Li3MgCd4 (P-4m2)

This crystal was built from Li3MgIn4 (P-4m2; itself made from LiIn by substitution) by replacing In by Cd.

The geometry is from r2SCAN (VASP, 520 eV cutoff) under symmetry constraints. Values from PBEsol (VASP) and the machine-learned potential PET-OMAD-S follow a separate relaxation.

Computing times, on virtual CPUs of a shared Intel Xeon server
Method | k-points | One run
r2SCAN (VASP) | 7×7×6 | 4.9 min on 1 CPU
PBEsol (VASP) | 7×7×6 | 76 s on 1 CPU
PET-OMAD-S | n/a | under 1 s on 1 CPU
One run is the wall time to compute the 8-atom cell from scratch, at fixed geometry with those k-points, plus any analysis of its bands, orbitals and charges, which differs between methods.

The cell's proportions changed by 26% as it relaxed. The density of states is a broadened average over interpolated bands, and can be 20% or more from the value at the Fermi level itself.

The crystal is tetragonal (P-4m2). Its primitive cell in POSCAR format:
Li3MgCd4
1.0
4.6892 0 0
0 4.6892 0
0 0 6.8719
Li Mg Cd
3 1 4
Direct
0 0 0.5
0 0.5 0.7369
0.5 0 0.2631
0.5 0.5 0
0 0 0
0 0.5 0.2587
0.5 0.5 0.5
0.5 0 0.7413

Method | Formation energy (eV/atom) | Volume per atom (Å³) | Bulk modulus (GPa) | Density of states at E_F (states/eV per atom)
r2SCAN | −0.251 | 18.89 | n/a | 0.26
PBEsol | −0.247 | 18.48 | n/a | 0.27
PET-OMAD-S | −0.254 | 18.39 | 45 | n/a

It has no band gap in r2SCAN, and the states at the Fermi level are mainly Cd p.

At 0 K, PET-OMAD-S finds no imaginary vibration in a supercell of 64 atoms.